Monoclinic VNi2Pb from first principles

VNi2Pb was modelled from VNi2Ge (P21/m) by replacing Ge by Pb.

Method
We optimised the atoms and lattice with plane-wave r2SCAN in VASP, keeping the symmetry. We then ran BEEF-vdW (VASP) on the result. For comparison we relaxed it with PBEsol (VASP).

Computing times, on virtual CPUs of a shared Intel Xeon server
Method | k-points | One run
r2SCAN (VASP) | 7×9×7 | not given
r2SCAN (GPAW) | 7×9×7 | 7.3 min on 8 CPUs
PBEsol (VASP) | 7×9×7 | not given
BEEF-vdW (VASP) | 7×9×7 | not given
SCAN (VASP) | 7×9×7 | not given
One run is the wall time to compute the 8-atom cell from scratch, at fixed geometry with those k-points, plus any analysis of its bands, orbitals and charges, which differs between methods.

The cell's proportions changed by 60% as it relaxed. The properties listed below are for a state with no moment on Ni. BEEF-vdW is a GGA with nonlocal correlation for dispersion forces, fitted with surface chemistry in mind. The density of states is a broadened average over interpolated bands, and can be 20% or more from the value at the Fermi level itself.

Structure
The crystal is monoclinic, P21/m (No. 11), with a = 5.488 Å, b = 3.372 Å, c = 6.479 Å, β = 97.3°. Its sites are V 2e (0.130, 3/4, 0.410); Ni 2e (0.302, 1/4, 0.204), 2e (0.398, 1/4, 0.595); Pb 2e (0.781, 1/4, 0.126).

Properties
Property | Method and value
Formation energy (eV/atom) | r2SCAN gives 0.135, PBEsol gives 0.105
Volume per atom (Å³) | r2SCAN gives 14.87, PBEsol gives 14.62
Density of states at E_F (states/eV per atom) | r2SCAN gives 0.89, PBEsol gives 0.98, BEEF-vdW gives 1.02

It has no band gap in r2SCAN, and the states at the Fermi level are mainly V d and Ni d. The machine-learned potential SevenNet-l3i5 has no result, as it relaxes the crystal to another structure.

Stability
In r2SCAN it is unstable against its elements.